Relaxed structures: NiSe

Sheets with different numbers of (0001) layers were taken from layered NiSe, stacked as in the bulk. Each sheet stands free in vacuum, and its atoms and in-plane lattice relaxed.

NiSe (P-3m1), relaxed in rVV10 (VASP):
{"group": "P-3m1", "cell": {"a": 3.823, "c": 6.129}, "sites": [["Ni", "2d", "1/3", "2/3", 0.1248], ["Se", "2d", "1/3", "2/3", 0.74]]}

NiSe (P-3m1), relaxed in BEEF-vdW (VASP):
{"group": "P-3m1", "cell": {"a": 3.808, "c": 6.422}, "sites": [["Ni", "2d", "1/3", "2/3", 0.117], ["Se", "2d", "1/3", "2/3", 0.7515]]}

NiSe (P-3m1), relaxed in LDA (CP2K):
{"group": "P-3m1", "cell": {"a": 3.673, "c": 5.947}, "sites": [["Ni", "2d", "1/3", "2/3", 0.1221], ["Se", "2d", "1/3", "2/3", 0.7357]]}

A sheet of NiSe (P-3m1), 1 layer, relaxed in r2SCAN+rVV10 (our DFT code):
4
Lattice="3.6776 0 0 -1.8388 3.1849 0 0 0 16.1932" pbc="T T F"
Se 0 2.123 6.483
Ni 1.839 1.062 7.375
Ni 0 2.123 8.818
Se 1.839 1.062 9.71

A sheet of NiSe (P-3m1), 1 layer, relaxed in rVV10 (VASP):
4
Lattice="3.7654 0 0 -1.8827 3.261 0 0 0 16.1932" pbc="T T F"
Se 0 2.174 6.451
Ni 1.883 1.087 7.358
Ni 0 2.174 8.836
Se 1.883 1.087 9.742

A sheet of NiSe (P-3m1), 1 layer, relaxed in BEEF-vdW (VASP):
4
Lattice="3.7776 0 0 -1.8888 3.2715 0 0 0 16.1932" pbc="T T F"
Se 0 2.181 6.473
Ni 1.889 1.09 7.358
Ni 0 2.181 8.835
Se 1.889 1.09 9.72

A sheet of NiSe (P-3m1), 1 layer, relaxed in LDA (CP2K):
4
Lattice="3.6102 0 0 -1.8051 3.1265 0 0 0 16.1932" pbc="T T F"
Se 0 2.084 6.467
Ni 1.805 1.042 7.399
Ni 0 2.084 8.795
Se 1.805 1.042 9.726

A sheet of NiSe (P-3m1), 2 layers, relaxed in r2SCAN+rVV10 (our DFT code):
8
Lattice="3.6913 0 0 -1.8457 3.1968 0 0 0 22.3317" pbc="T T F"
Se 0 2.131 6.419
Ni 1.846 1.066 7.295
Ni 0 2.131 8.747
Se 1.846 1.066 9.621
Se 0 2.131 12.711
Ni 1.846 1.066 13.585
Ni 0 2.131 15.037
Se 1.846 1.066 15.913

A sheet of NiSe (P-3m1), 2 layers, relaxed in rVV10 (VASP):
8
Lattice="3.7922 0 0 -1.8961 3.2841 0 0 0 22.3317" pbc="T T F"
Se 0 2.189 6.417
Ni 1.896 1.095 7.29
Ni 0 2.189 8.79
Se 1.896 1.095 9.66
Se 0 2.189 12.671
Ni 1.896 1.095 13.542
Ni 0 2.189 15.041
Se 1.896 1.095 15.914

A sheet of NiSe (P-3m1), 2 layers, relaxed in BEEF-vdW (VASP):
8
Lattice="3.7867 0 0 -1.8933 3.2794 0 0 0 22.3317" pbc="T T F"
Se 0 2.186 6.257
Ni 1.893 1.093 7.131
Ni 0 2.186 8.615
Se 1.893 1.093 9.488
Se 0 2.186 12.843
Ni 1.893 1.093 13.717
Ni 0 2.186 15.2
Se 1.893 1.093 16.075

A sheet of NiSe (P-3m1), 2 layers, relaxed in LDA (CP2K):
8
Lattice="3.6178 0 0 -1.8089 3.1331 0 0 0 22.3317" pbc="T T F"
Se 0 2.089 6.444
Ni 1.809 1.044 7.366
Ni 0 2.089 8.768
Se 1.809 1.044 9.691
Se 0 2.089 12.641
Ni 1.809 1.044 13.564
Ni 0 2.089 14.966
Se 1.809 1.044 15.888

A sheet of NiSe (P-3m1), 4 layers, relaxed in r2SCAN+rVV10 (our DFT code):
16
Lattice="3.7147 0 0 -1.8574 3.217 0 0 0 34.6089" pbc="T T F"
Se 0 2.145 6.466
Ni 1.857 1.072 7.319
Ni 0 2.145 8.784
Se 1.857 1.072 9.632
Se 0 2.145 12.658
Ni 1.857 1.072 13.492
Ni 0 2.145 14.971
Se 1.857 1.072 15.805
Se 0 2.145 18.804
Ni 1.857 1.072 19.637
Ni 0 2.145 21.116
Se 1.857 1.072 21.951
Se 0 2.145 24.977
Ni 1.857 1.072 25.825
Ni 0 2.145 27.29
Se 1.857 1.072 28.143

A sheet of NiSe (P-3m1), 4 layers, relaxed in rVV10 (VASP):
16
Lattice="3.8105 0 0 -1.9053 3.3 0 0 0 34.6089" pbc="T T F"
Se 0 2.2 6.456
Ni 1.905 1.1 7.312
Ni 0 2.2 8.822
Se 1.905 1.1 9.673
Se 0 2.2 12.631
Ni 1.905 1.1 13.467
Ni 0 2.2 14.993
Se 1.905 1.1 15.83
Se 0 2.2 18.779
Ni 1.905 1.1 19.616
Ni 0 2.2 21.142
Se 1.905 1.1 21.978
Se 0 2.2 24.936
Ni 1.905 1.1 25.787
Ni 0 2.2 27.297
Se 1.905 1.1 28.153

A sheet of NiSe (P-3m1), 4 layers, relaxed in BEEF-vdW (VASP):
16
Lattice="3.7987 0 0 -1.8994 3.2898 0 0 0 34.6089" pbc="T T F"
Se 0 2.193 6
Ni 1.899 1.097 6.862
Ni 0 2.193 8.353
Se 1.899 1.097 9.214
Se 0 2.193 12.487
Ni 1.899 1.097 13.339
Ni 0 2.193 14.839
Se 1.899 1.097 15.689
Se 0 2.193 18.92
Ni 1.899 1.097 19.77
Ni 0 2.193 21.27
Se 1.899 1.097 22.121
Se 0 2.193 25.395
Ni 1.899 1.097 26.256
Ni 0 2.193 27.747
Se 1.899 1.097 28.608

A sheet of NiSe (P-3m1), 4 layers, relaxed in LDA (CP2K):
16
Lattice="3.6343 0 0 -1.8172 3.1474 0 0 0 34.6089" pbc="T T F"
Se 0 2.098 6.511
Ni 1.817 1.049 7.418
Ni 0 2.098 8.828
Se 1.817 1.049 9.734
Se 0 2.098 12.645
Ni 1.817 1.049 13.542
Ni 0 2.098 14.961
Se 1.817 1.049 15.858
Se 0 2.098 18.751
Ni 1.817 1.049 19.648
Ni 0 2.098 21.067
Se 1.817 1.049 21.964
Se 0 2.098 24.875
Ni 1.817 1.049 25.781
Ni 0 2.098 27.191
Se 1.817 1.049 28.098
